Relaxed structures: Ge8SSe3Te4

One point defect at a time was put into Ge8SSe3Te4: Ge vacancy (site 4 of 8); Te-on-Se antisite (site 2 of 3). The perfect cell has 32 atoms. Its lattice was held, and the atoms relaxed.

A neutral Ge vacancy (site 4 of 8) in Ge8SSe3Te4 (Pm), 32-atom cell, relaxed in r2SCAN+rVV10:
31
Lattice="0 -8.1021 0 8.3828 0 -0.1331 -0.1991 4.0511 11.7623" pbc="T T T"
Ge 1.254 -2.026 1.106
Ge 5.602 -6.077 1.419
Ge 5.635 -2.026 1.418
Ge 1.173 -6.077 1.515
Te 3.113 -4.061 1.551
S 7.146 -4.043 1.605
Te 3.113 0.01 1.551
S 7.146 -0.009 1.605
Ge 7.249 -4.075 4.015
Ge 7.249 0.024 4.015
Ge 3.131 -4.019 4.341
Ge 3.131 -0.032 4.341
Te 0.791 -6.077 4.393
Te 0.735 -2.026 4.45
Se 4.886 -2.026 4.549
Se 4.811 -6.077 4.595
Ge 5.022 -2.026 7.137
Ge 4.619 2.026 7.17
Te 7.118 -4.071 7.343
Ge 0.625 -2.026 7.311
Te 7.118 0.02 7.343
Se 2.981 -4.069 7.415
Se 2.981 0.018 7.415
Ge 2.903 -4.03 9.944
Ge 2.903 -0.021 9.944
Ge 7.296 -4.033 10.046
Ge 7.296 -0.018 10.046
Se 1.227 -2.026 10.201
Se 1.212 2.026 10.275
Te 5.352 -2.026 10.407
Te 5.397 2.026 10.372

A neutral Ge vacancy (site 4 of 8) in Ge8SSe3Te4 (Pm), 32-atom cell, relaxed in rVV10:
31
Lattice="0 -8.2989 0 8.5276 0 -0.083 -0.1275 4.1494 12.0668" pbc="T T T"
Ge 1.263 -2.075 1.188
Ge 5.73 -6.224 1.473
Ge 5.768 -2.075 1.483
Ge 1.202 -6.224 1.578
Te 3.188 -4.158 1.623
Te 3.188 0.009 1.623
S 7.332 -4.14 1.68
S 7.332 -0.009 1.68
Ge 7.397 -4.176 4.158
Ge 7.397 0.026 4.158
Ge 3.23 -4.124 4.466
Ge 3.23 -0.025 4.466
Te 0.827 -6.224 4.552
Te 0.791 -2.075 4.586
Se 4.967 -6.224 4.714
Se 5.024 -2.075 4.668
Ge 5.152 -2.075 7.321
Ge 4.754 2.075 7.359
Ge 0.704 -2.075 7.477
Te 7.298 -4.19 7.566
Se 3.065 -4.125 7.636
Se 3.065 -0.025 7.636
Te 7.298 0.04 7.566
Ge 2.985 -4.118 10.23
Ge 2.985 -0.032 10.23
Ge 7.476 -4.142 10.329
Ge 7.476 -0.007 10.329
Se 1.254 -2.075 10.542
Se 1.232 2.075 10.603
Te 5.485 -2.075 10.718
Te 5.524 2.075 10.685

A neutral Te-on-Se antisite (site 2 of 3) in Ge8SSe3Te4 (Pm), 32-atom cell, relaxed in r2SCAN+rVV10:
32
Lattice="0 -8.1021 0 8.3828 0 -0.1331 -0.1991 4.0511 11.7623" pbc="T T T"
Ge 1.235 -6.077 1.122
Ge 1.218 -2.026 1.078
Ge 5.582 -6.077 1.399
Ge 5.599 -2.026 1.445
Te 3.098 -4.033 1.505
Te 3.098 -0.018 1.505
S 7.1 -4.078 1.653
S 7.1 0.027 1.653
Ge 7.179 -4.078 4.04
Ge 7.179 0.027 4.04
Ge 3.045 -3.946 4.284
Ge 3.045 -0.105 4.284
Te 0.736 -6.077 4.423
Te 0.736 -2.026 4.435
Te 4.924 -6.077 4.505
Se 4.827 -2.026 4.55
Ge 0.743 -2.026 7.224
Ge 4.755 -2.026 7.15
Ge 0.729 2.026 7.226
Ge 4.783 2.026 7.264
Te 7.187 -4.054 7.391
Se 3.036 -4.05 7.44
Se 3.036 -0.001 7.44
Te 7.187 0.002 7.391
Ge 2.964 -4.04 10.01
Ge 2.964 -0.011 10.01
Ge 7.311 -4.05 10.132
Ge 7.311 -0.001 10.132
Se 1.243 -2.026 10.28
Se 1.246 2.026 10.257
Te 5.368 -2.026 10.366
Te 5.377 2.026 10.432

A neutral Te-on-Se antisite (site 2 of 3) in Ge8SSe3Te4 (Pm), 32-atom cell, relaxed in rVV10:
32
Lattice="0 -8.2989 0 8.5276 0 -0.083 -0.1275 4.1494 12.0668" pbc="T T T"
Ge 1.258 -6.224 1.232
Ge 1.245 -2.075 1.194
Ge 5.743 -6.224 1.433
Ge 5.755 -2.075 1.484
Te 3.192 -4.135 1.579
Te 3.192 -0.014 1.579
S 7.337 -4.169 1.675
S 7.337 0.02 1.675
Ge 7.361 -4.166 4.138
Ge 7.361 0.016 4.138
Ge 3.16 -4.049 4.411
Ge 3.16 -0.101 4.411
Te 0.812 -6.224 4.563
Te 0.805 -2.075 4.585
Te 5.066 -6.224 4.659
Se 4.998 -2.075 4.682
Ge 4.892 -2.075 7.335
Ge 0.8 -2.075 7.43
Ge 0.796 2.075 7.417
Ge 4.892 2.075 7.474
Te 7.338 -4.153 7.619
Te 7.338 0.003 7.619
Se 3.099 -4.146 7.667
Se 3.099 -0.003 7.667
Ge 3.019 -4.137 10.303
Ge 3.019 -0.012 10.303
Ge 7.462 -4.151 10.42
Ge 7.462 0.001 10.42
Se 1.233 -2.075 10.623
Se 1.236 2.075 10.605
Te 5.463 -2.075 10.666
Te 5.471 2.075 10.73
